Relaxed structures: Ni3Al

In Ni3Al, one Ni atom in 24 was replaced by Nb or Re. All runs used one cell of 32 atoms, in which the atoms and the lattice relaxed.

Nb substituting for Ni in Ni3Al (Pm-3m), 1 in 24, spin-polarized, relaxed in r2SCAN:
{"group": "P4/mmm", "cell": {"a": 7.17, "c": 6.996}, "sites": [["Al", "4j", 0.2683, 0.2683, 0], ["Al", "4k", 0.2452, 0.2452, 0.5], ["Nb", "1a", 0, 0, 0], ["Ni", "1b", 0, 0, 0.5], ["Ni", "1c", 0.5, 0.5, 0], ["Ni", "1d", 0.5, 0.5, 0.5], ["Ni", "2e", 0, 0.5, 0.5], ["Ni", "2f", 0, 0.5, 0], ["Ni", "8s", 0, 0.2553, 0.2445], ["Ni", "8t", 0.2503, 0.5, 0.2578]]}

Nb substituting for Ni in Ni3Al (Pm-3m), 1 in 24, spin-polarized, relaxed in PBEsol:
{"group": "P4/mmm", "cell": {"a": 7.162, "c": 6.97}, "sites": [["Al", "4j", 0.2677, 0.2677, 0], ["Al", "4k", 0.2457, 0.2457, 0.5], ["Nb", "1a", 0, 0, 0], ["Ni", "1b", 0, 0, 0.5], ["Ni", "1c", 0.5, 0.5, 0], ["Ni", "1d", 0.5, 0.5, 0.5], ["Ni", "2e", 0, 0.5, 0.5], ["Ni", "2f", 0, 0.5, 0], ["Ni", "8s", 0, 0.255, 0.2442], ["Ni", "8t", 0.2503, 0.5, 0.2573]]}

Re substituting for Ni in Ni3Al (Pm-3m), 1 in 24, spin-polarized, relaxed in r2SCAN:
{"group": "P4/mmm", "cell": {"a": 7.119, "c": 7.047}, "sites": [["Al", "4j", 0.2614, 0.2614, 0], ["Al", "4k", 0.2477, 0.2477, 0.5], ["Ni", "1b", 0, 0, 0.5], ["Ni", "1c", 0.5, 0.5, 0], ["Ni", "1d", 0.5, 0.5, 0.5], ["Ni", "2e", 0, 0.5, 0.5], ["Ni", "2f", 0, 0.5, 0], ["Ni", "8s", 0, 0.2531, 0.2472], ["Ni", "8t", 0.2496, 0.5, 0.2546], ["Re", "1a", 0, 0, 0]]}

Re substituting for Ni in Ni3Al (Pm-3m), 1 in 24, spin-polarized, relaxed in PBEsol:
{"group": "P4/mmm", "cell": {"a": 7.115, "c": 6.997}, "sites": [["Al", "4j", 0.2624, 0.2624, 0], ["Al", "4k", 0.2469, 0.2469, 0.5], ["Ni", "1b", 0, 0, 0.5], ["Ni", "1c", 0.5, 0.5, 0], ["Ni", "1d", 0.5, 0.5, 0.5], ["Ni", "2e", 0, 0.5, 0.5], ["Ni", "2f", 0, 0.5, 0], ["Ni", "8s", 0, 0.2529, 0.2447], ["Ni", "8t", 0.2497, 0.5, 0.2551], ["Re", "1a", 0, 0, 0]]}
